Relaxed structures: YbNi2Si2

In YbNi2Si2, a fraction x of the Ni atoms was replaced by Co. Every composition used one cell of 10 atoms with 4 of these sites, and the atoms and the lattice relaxed.

YbNi2Si2 (Fmmm), relaxed in PBEsol (our DFT code):
{"group": "Fmmm", "cell": {"a": 5.497, "b": 5.507, "c": 9.522}, "sites": [["Ni", "8f", 0.25, 0.25, 0.25], ["Si", "8i", 0, 0, 0.3732], ["Yb", "4a", 0, 0, 0]]}

YbNi2Si2 (Fmmm), relaxed in r2SCAN (VASP):
{"group": "Fmmm", "cell": {"a": 5.6, "b": 5.601, "c": 9.452}, "sites": [["Ni", "8f", 0.25, 0.25, 0.25], ["Si", "8i", 0, 0, 0.3695], ["Yb", "4a", 0, 0, 0]]}

Yb2CoNi3Si4 (C222), spin-polarized, relaxed in r2SCAN (VASP) (doubtful):
{"group": "C222", "cell": {"a": 5.569, "b": 9.524, "c": 5.574}, "sites": [["Co", "2d", 0, 0, 0.5], ["Ni", "2a", 0, 0, 0], ["Ni", "2b", 0, 0.5, 0], ["Ni", "2c", 0, 0.5, 0.5], ["Si", "8l", 0.248, 0.12, 0.252], ["Yb", "4k", 0.25, 0.25, 0.7516]]}

YbCoNiSi2 (F222), spin-polarized, relaxed in PBEsol (our DFT code):
{"group": "F222", "cell": {"a": 5.403, "b": 5.405, "c": 9.716}, "sites": [["Co", "4c", 0.25, 0.25, 0.25], ["Ni", "4d", 0.25, 0.25, 0.75], ["Si", "8g", 0, 0, 0.3743], ["Yb", "4a", 0, 0, 0]]}

YbCoNiSi2 (F222), spin-polarized, relaxed in r2SCAN (VASP) (doubtful):
{"group": "F222", "cell": {"a": 5.552, "b": 5.555, "c": 9.559}, "sites": [["Co", "4c", 0.25, 0.25, 0.25], ["Ni", "4d", 0.25, 0.25, 0.75], ["Si", "8g", 0, 0, 0.3694], ["Yb", "4a", 0, 0, 0]]}

Yb2Co3NiSi4 (C222), relaxed in r2SCAN (VASP):
{"group": "C222", "cell": {"a": 5.462, "b": 9.711, "c": 5.463}, "sites": [["Co", "2b", 0, 0.5, 0], ["Co", "2c", 0, 0.5, 0.5], ["Co", "2d", 0, 0, 0.5], ["Ni", "2a", 0, 0, 0], ["Si", "8l", 0.2469, 0.3799, 0.2535], ["Yb", "4k", 0.25, 0.25, 0.7521]]}

YbCo2Si2 (Fmmm), relaxed in PBEsol (our DFT code):
{"group": "Fmmm", "cell": {"a": 5.382, "b": 5.383, "c": 9.686}, "sites": [["Co", "8f", 0.25, 0.25, 0.25], ["Si", "8i", 0, 0, 0.3719], ["Yb", "4a", 0, 0, 0]]}

YbCo2Si2 (Fmmm), relaxed in r2SCAN (VASP):
{"group": "Fmmm", "cell": {"a": 5.454, "b": 5.456, "c": 9.697}, "sites": [["Co", "8f", 0.25, 0.25, 0.25], ["Si", "8i", 0, 0, 0.3682], ["Yb", "4a", 0, 0, 0]]}
